Relaxed structures: AlN

In AlN, a fraction x of the Al atoms was replaced by In. Every composition used one cell of 8 atoms with 4 of these sites, and the atoms and the lattice relaxed.

Al3InN4 (Pm-3m), relaxed in PBE (VASP):
{"group": "Pm-3m", "cell": {"a": 4.285}, "sites": [["Al", "3c", 0, 0.5, 0.5], ["In", "1a", 0, 0, 0], ["N", "1b", 0.5, 0.5, 0.5], ["N", "3d", 0, 0, 0.5]]}
